Relaxed structures: Mg6GeO8

In Mg6GeO8, a fraction x of the Mg atoms was replaced by Zn. Every composition used one cell of 15 atoms with 6 of these sites, and the atoms and the lattice relaxed.

Mg6GeO8 (Fm-3m), relaxed in PBEsol (VASP):
{"group": "Fm-3m", "cell": {"a": 8.4}, "sites": [["Ge", "4a", 0, 0, 0], ["Mg", "24d", 0, 0.25, 0.25], ["O", "8c", 0.25, 0.25, 0.25], ["O", "24e", 0, 0, 0.2282]]}

Mg6GeO8 (Fm-3m), relaxed in SCAN+rVV10 (VASP):
{"group": "Fm-3m", "cell": {"a": 8.342}, "sites": [["Ge", "4a", 0, 0, 0], ["Mg", "24d", 0, 0.25, 0.25], ["O", "8c", 0.25, 0.25, 0.25], ["O", "24e", 0, 0, 0.2286]]}

Mg6GeO8 (Fm-3m), relaxed in LDA (SIESTA):
{"group": "Fm-3m", "cell": {"a": 8.358}, "sites": [["Ge", "4a", 0, 0, 0], ["Mg", "24d", 0, 0.25, 0.25], ["O", "8c", 0.25, 0.25, 0.25], ["O", "24e", 0, 0, 0.2291]]}

Mg5ZnGeO8 (Immm), relaxed in r2SCAN (GPAW):
{"group": "Immm", "cell": {"a": 5.947, "b": 5.955, "c": 8.411}, "sites": [["Ge", "2a", 0, 0, 0], ["Mg", "2b", 0, 0.5, 0.5], ["Mg", "8k", 0.25, 0.25, 0.25], ["O", "4i", 0, 0, 0.2274], ["O", "4j", 0, 0.5, 0.2529], ["O", "8n", 0.2284, 0.2253, 0], ["Zn", "2d", 0, 0.5, 0]]}

Mg5ZnGeO8 (Immm), relaxed in SCAN+rVV10 (VASP):
{"group": "Immm", "cell": {"a": 5.91, "b": 5.923, "c": 8.363}, "sites": [["Ge", "2a", 0, 0, 0], ["Mg", "2b", 0, 0.5, 0.5], ["Mg", "8k", 0.25, 0.25, 0.25], ["O", "4i", 0, 0, 0.2283], ["O", "4j", 0, 0.5, 0.2534], ["O", "8n", 0.2298, 0.2258, 0], ["Zn", "2d", 0, 0.5, 0]]}

Mg2Zn4GeO8 (I4/mmm), relaxed in SCAN+rVV10 (VASP):
{"group": "I4/mmm", "cell": {"a": 5.965, "c": 8.432}, "sites": [["Ge", "2a", 0, 0, 0], ["Mg", "4c", 0, 0.5, 0], ["O", "4d", 0, 0.5, 0.25], ["O", "4e", 0, 0, 0.2258], ["O", "8h", 0.2264, 0.2264, 0], ["Zn", "8f", 0.25, 0.25, 0.25]]}

Mg2Zn4GeO8 (I4/mmm), relaxed in LDA (SIESTA):
{"group": "I4/mmm", "cell": {"a": 5.931, "c": 8.375}, "sites": [["Ge", "2a", 0, 0, 0], ["Mg", "4c", 0, 0.5, 0], ["O", "4d", 0, 0.5, 0.25], ["O", "4e", 0, 0, 0.2281], ["O", "8h", 0.2279, 0.2279, 0], ["Zn", "8f", 0.25, 0.25, 0.25]]}

MgZn5GeO8 (Immm), relaxed in SCAN+rVV10 (VASP):
{"group": "Immm", "cell": {"a": 5.971, "b": 5.983, "c": 8.453}, "sites": [["Ge", "2a", 0, 0, 0], ["Mg", "2b", 0, 0.5, 0.5], ["O", "4i", 0, 0, 0.2255], ["O", "4j", 0, 0.5, 0.2527], ["O", "8n", 0.2275, 0.2242, 0], ["Zn", "2d", 0, 0.5, 0], ["Zn", "8k", 0.25, 0.25, 0.25]]}

Zn6GeO8 (Fm-3m), relaxed in SCAN+rVV10 (VASP):
{"group": "Fm-3m", "cell": {"a": 8.474}, "sites": [["Ge", "4a", 0, 0, 0], ["O", "8c", 0.25, 0.25, 0.25], ["O", "24e", 0, 0, 0.2252], ["Zn", "24d", 0, 0.25, 0.25]]}

Zn6GeO8 (Fm-3m), relaxed in LDA (SIESTA):
{"group": "Fm-3m", "cell": {"a": 8.394}, "sites": [["Ge", "4a", 0, 0, 0], ["O", "8c", 0.25, 0.25, 0.25], ["O", "24e", 0, 0, 0.2276], ["Zn", "24d", 0, 0.25, 0.25]]}
